Relaxed structures: GaSe

One point defect at a time was put into a sheet of GaSe: Se-on-Ga antisite; Se vacancy. The perfect cell has 36 atoms. Its lattice was held, and the atoms relaxed.

A sheet of GaSe, relaxed in PBE (GPAW):
36
Lattice="11.456 0 0 -5.728 9.9211 0 0 0 17.8169" pbc="T T F"
Se 1.909 1.102 6.49
Se 5.728 1.102 6.49
Se 9.547 1.102 6.49
Se 0 4.409 6.49
Se 3.819 4.409 6.49
Se 7.637 4.409 6.49
Se -1.909 7.716 6.49
Se 1.909 7.716 6.49
Se 5.728 7.716 6.49
Ga 0 0 7.67
Ga 3.819 0 7.67
Ga 7.637 0 7.67
Ga -1.909 3.307 7.67
Ga 1.909 3.307 7.67
Ga 5.728 3.307 7.67
Ga -3.819 6.614 7.67
Ga 0 6.614 7.67
Ga 3.819 6.614 7.67
Ga 0 0 10.146
Ga 3.819 0 10.146
Ga 7.637 0 10.146
Ga -1.909 3.307 10.146
Ga 1.909 3.307 10.146
Ga 5.728 3.307 10.146
Ga -3.819 6.614 10.146
Ga 0 6.614 10.146
Ga 3.819 6.614 10.146
Se 1.909 1.102 11.327
Se 5.728 1.102 11.327
Se 9.547 1.102 11.327
Se 0 4.409 11.327
Se 3.819 4.409 11.327
Se 7.637 4.409 11.327
Se -1.909 7.716 11.327
Se 1.909 7.716 11.327
Se 5.728 7.716 11.327

A neutral Se-on-Ga antisite in a sheet of GaSe, 36-atom cell, spin-polarized, relaxed in PBE (GPAW):
36
Lattice="11.456 0 0 -5.728 9.9211 0 0 0 17.8169" pbc="T T F"
Se 1.931 1.115 6.468
Se 5.728 1.106 6.485
Se 9.525 1.115 6.468
Se 0 4.412 6.487
Se 3.822 4.408 6.485
Se 7.634 4.408 6.485
Se -1.907 7.715 6.487
Se 1.907 7.715 6.487
Se 5.728 7.691 6.468
Ga 0 0 7.556
Ga -1.909 3.315 7.672
Ga 1.909 3.315 7.672
Ga 5.728 3.307 7.679
Ga -3.811 6.61 7.672
Ga 0 6.614 7.677
Ga 3.811 6.61 7.672
Ga -1.902 9.917 7.672
Ga 1.902 9.917 7.672
Se 0 0 10.064
Ga 3.833 0.01 10.145
Ga 7.623 0.01 10.145
Ga 1.925 3.314 10.145
Ga 9.531 3.314 10.145
Ga 3.82 6.597 10.145
Ga 7.636 6.597 10.145
Ga 5.728 3.307 10.158
Ga 0 6.614 10.154
Se 5.728 1.1 11.331
Se 0 4.402 11.316
Se 3.816 4.411 11.331
Se 7.639 4.411 11.331
Se -1.916 7.72 11.316
Se 1.916 7.72 11.316
Se 2.111 1.219 11.418
Se 9.345 1.219 11.418
Se 5.728 7.484 11.418

A neutral Se vacancy in a sheet of GaSe, 36-atom cell, relaxed in PBE (GPAW):
35
Lattice="11.456 0 0 -5.728 9.9211 0 0 0 17.8169" pbc="T T F"
Se 1.909 1.102 6.294
Se 5.73 1.11 6.525
Se 9.545 1.11 6.525
Se -0.007 4.407 6.525
Se 3.826 4.407 6.525
Se 7.637 4.409 6.48
Se -1.915 7.711 6.525
Se 1.909 7.716 6.528
Se 5.734 7.711 6.525
Ga 0.07 0.04 7.615
Ga 3.749 0.04 7.615
Ga 1.909 3.226 7.615
Ga 7.637 0.002 7.701
Ga 5.75 3.32 7.703
Ga 9.525 3.32 7.703
Ga -0.002 6.613 7.701
Ga 3.82 6.613 7.701
Ga 7.637 6.589 7.703
Ga 0.273 0.157 10.118
Ga 3.546 0.157 10.118
Ga 1.909 2.992 10.118
Ga 7.637 0 10.178
Ga 5.733 3.31 10.178
Ga 9.541 3.31 10.178
Ga 0 6.614 10.178
Ga 3.819 6.614 10.178
Ga 7.637 6.608 10.178
Se 5.626 1.087 11.288
Se 9.649 1.087 11.288
Se 0.064 4.329 11.288
Se 3.754 4.329 11.288
Se -1.947 7.813 11.288
Se 5.766 7.813 11.288
Se 7.637 4.409 11.377
Se 1.909 7.716 11.355
